Relaxed structures: MgZnCl4

In MgZnCl4, one Mg atom in 4 was replaced by Li, Al or Au. All runs used one cell of 24 atoms, in which the atoms and the lattice relaxed.

MgZnCl4 (P-4m2), relaxed in r2SCAN+D3(BJ) (VASP):
{"group": "P-4m2", "cell": {"a": 3.757, "c": 10.473}, "sites": [["Cl", "2g", 0, 0.5, 0.3758], ["Cl", "2g", 0, 0.5, 0.8683], ["Mg", "1a", 0, 0, 0], ["Zn", "1c", 0.5, 0.5, 0.5]]}

MgZnCl4 (P-4m2), relaxed in rev-vdW-DF2 (VASP):
{"group": "P-4m2", "cell": {"a": 3.776, "c": 10.53}, "sites": [["Cl", "2g", 0, 0.5, 0.3745], ["Cl", "2g", 0, 0.5, 0.8676], ["Mg", "1a", 0, 0, 0], ["Zn", "1c", 0.5, 0.5, 0.5]]}

Li substituting for Mg in MgZnCl4 (P-4m2), 1 in 4, spin-polarized, relaxed in r2SCAN+D3(BJ) (VASP):
{"group": "I-4m2", "cell": {"a": 7.417, "c": 21.201}, "sites": [["Cl", "8i", 0, 0.2481, 0.9337], ["Cl", "8i", 0, 0.2495, 0.6877], ["Cl", "8i", 0, 0.2504, 0.4337], ["Cl", "8i", 0, 0.2504, 0.1875], ["Li", "2a", 0, 0, 0], ["Mg", "2b", 0, 0, 0.5], ["Mg", "4f", 0, 0.5, 0.5021], ["Zn", "8h", 0.2499, 0.2501, 0.25]]}

Li substituting for Mg in MgZnCl4 (P-4m2), 1 in 4, spin-polarized, relaxed in rev-vdW-DF2 (VASP):
{"group": "I-4m2", "cell": {"a": 7.456, "c": 21.3}, "sites": [["Cl", "8i", 0, 0.248, 0.9333], ["Cl", "8i", 0, 0.2495, 0.687], ["Cl", "8i", 0, 0.2504, 0.1868], ["Cl", "8i", 0, 0.2505, 0.4334], ["Li", "2a", 0, 0, 0], ["Mg", "2b", 0, 0, 0.5], ["Mg", "4f", 0, 0.5, 0.5024], ["Zn", "8h", 0.2499, 0.2501, 0.25]]}

Al substituting for Mg in MgZnCl4 (P-4m2), 1 in 4, spin-polarized, relaxed in r2SCAN+D3(BJ) (VASP):
{"group": "I-4m2", "cell": {"a": 7.562, "c": 20.845}, "sites": [["Al", "2a", 0, 0, 0], ["Cl", "8i", 0, 0.2493, 0.434], ["Cl", "8i", 0, 0.2497, 0.1881], ["Cl", "8i", 0, 0.2498, 0.6884], ["Cl", "8i", 0, 0.2564, 0.9321], ["Mg", "2b", 0, 0, 0.5], ["Mg", "4f", 0, 0.5, 0.0012], ["Zn", "8h", 0.25, 0.25, 0.25]]}

Al substituting for Mg in MgZnCl4 (P-4m2), 1 in 4, spin-polarized, relaxed in rev-vdW-DF2 (VASP) (doubtful):
{"group": "I-4m2", "cell": {"a": 7.581, "c": 21.062}, "sites": [["Al", "2a", 0, 0, 0], ["Cl", "8i", 0, 0.2492, 0.4338], ["Cl", "8i", 0, 0.2494, 0.1872], ["Cl", "8i", 0, 0.2499, 0.9338], ["Cl", "8i", 0, 0.2507, 0.6871], ["Mg", "2b", 0, 0, 0.5], ["Mg", "4f", 0, 0.5, 0.0014], ["Zn", "8h", 0.2498, 0.2502, 0.75]]}

Au substituting for Mg in MgZnCl4 (P-4m2), 1 in 4, spin-polarized, relaxed in r2SCAN+D3(BJ) (VASP):
24
Lattice="5.3306 -0.0434 -5.1257 -5.3306 0.0434 -5.1257 5.2455 10.7613 0" pbc="T T T"
Zn 2.614 5.381 -10.212
Cl 1.223 1.411 -9.259
Cl 4.005 9.35 -9.259
Mg 2.291 0.025 -7.777
Mg 2.937 10.736 -7.777
Zn -0.058 5.389 -7.662
Zn 5.286 5.372 -7.662
Cl -1.151 1.425 -6.358
Cl 1.272 4.056 -6.369
Cl 3.956 6.705 -6.369
Cl 6.379 9.337 -6.358
Cl 3.537 1.454 -6.304
Cl 1.691 9.308 -6.304
Zn 2.614 5.381 -5.087
Mg -0.009 0 -4.925
Cl 3.931 4.025 -3.817
Cl -1.391 4.082 -3.803
Cl 1.297 6.736 -3.817
Cl 6.619 6.679 -3.803
Cl 1.287 1.307 -3.481
Cl 3.941 9.454 -3.481
Cl 1.268 4.076 -1.253
Cl 3.96 6.686 -1.253
Au -0.009 0 -0.931

Au substituting for Mg in MgZnCl4 (P-4m2), 1 in 4, spin-polarized, relaxed in rev-vdW-DF2 (VASP):
24
Lattice="5.3687 -0.0345 -5.141 -5.3687 0.0345 -5.141 5.3014 10.8011 0" pbc="T T T"
Zn 2.642 5.401 -10.25
Cl 1.247 1.43 -9.283
Cl 4.037 9.371 -9.283
Mg 2.324 0.028 -7.798
Mg 2.96 10.773 -7.798
Zn -0.045 5.397 -7.688
Zn 5.329 5.404 -7.688
Cl -1.165 1.435 -6.382
Cl 1.291 4.051 -6.382
Cl 3.992 6.75 -6.382
Cl 6.449 9.366 -6.382
Cl 3.568 1.473 -6.313
Cl 1.716 9.328 -6.313
Zn 2.642 5.401 -5.1
Mg -0.009 0 -4.945
Cl 3.972 4.024 -3.83
Cl -1.394 4.079 -3.812
Cl 6.678 6.722 -3.812
Cl 1.312 6.777 -3.83
Cl 1.292 1.33 -3.5
Cl 3.992 9.472 -3.5
Cl 1.284 4.077 -1.261
Cl 4 6.724 -1.261
Au -0.009 0 -0.924
